Relaxed structures: PbCdSeTe

In PbCdSeTe, every Pb atom was replaced by Zn, Sn or Hg. Each began in the structure of PbCdSeTe, and the atoms and the lattice relaxed within its symmetry.

SnCdSeTe (Pmm2), held on the lattice of PbCdSeTe, relaxed in PBE (VASP):
{"group": "Pmm2", "cell": {"a": 4.573, "b": 4.919, "c": 6.842}, "sites": [["Cd", "1d", 0.5, 0.5, 0.5136], ["Se", "1b", 0, 0.5, 0.7315], ["Sn", "1a", 0, 0, 0.9729], ["Te", "1c", 0.5, 0, 0.282]]}
